NaCa3VO6 (R-3c)

The starting structure is that of NaCa3RuO6 (R-3c), with Ru replaced by V.

VASP relaxed the atoms and the lattice in PBE+U, with PBE PAW potentials (O, Na_pv, Ca_pv, V_pv), a 520 eV cutoff, Gaussian smearing of 0.05 eV, U = 3.25 eV on V d and 4×4×4 k-points along the computed cell's own vectors. r2SCAN was run once at that geometry, with no U, from the same starting spins. The spins are collinear and spin–orbit coupling is left out, so no moment has an orbital part. An atom's moment is the part within a sphere round it, so the atoms' moments needn't add up to the cell's.

Computing times, on virtual CPUs of a shared Intel Xeon server
Method | k-points | Work | Runs | Total CPU time
PBE+U (VASP) | 4×4×4 | 1 cell of 22 atoms, relaxed | 3 | 43 min
r2SCAN (VASP) | 4×4×4 | 1 cell of 22 atoms, fixed geometry | 1 | 41 min
A total includes any relaxation, mostly from another method's geometry, and further runs for band edges, spin states, other properties or references, whose cells and meshes can differ.

The PBE+U formation energy is against the pure elements, each relaxed by the same method but with no U on V. It includes the fitted corrections of Wang et al. (2021) that the Materials Project uses: −0.687 eV for each O and −1.700 eV for each V. In a test on known compounds, such values lay typically 0.05 eV per atom from measured enthalpies, and over 0.18 in one case of ten. It doesn't show whether the crystal is stable against other compounds.

The crystal is trigonal, R-3c (No. 167, hexagonal axes), with a = 9.190 Å, c = 11.188 Å. These and the sites are of the conventional cell, and the computed one has 22 atoms.

Element | Site | Position | Spin moment in PBE+U (μB) | Spin moment in r2SCAN (μB)
O | 36f | 0.1847, 0.1554, 0.0978 | 0.00 | 0.00
Na | 6a | 0, 0, 1/4 | 0.00 | 0.00
Ca | 18e | 0, 0.6440, 1/4 | 0.00 | 0.00
V | 6b | 0, 0, 0 | 0.00 | 0.00

Net spin moment of the 22-atom cell: PBE+U gives 0.00 μB, r2SCAN gives 0.00 μB
Formation energy: PBE+U gives −2.891 eV/atom
Volume: PBE+U gives 12.40 Å³ per atom

In PBE+U the state given has no atom with a moment of 0.1 μB or more, and a gap at the computed k-points. Its spins started with sizes of 3 μB on V. The crystal was first relaxed from a start with parallel spins, and one other pattern of signs was then tried at that geometry. That ended with much the same moments as the first. An order that wasn't tried may lie lower. The relaxation kept the symmetry of the atoms and their starting spins. Any distortions of under 0.02 Å were then averaged out.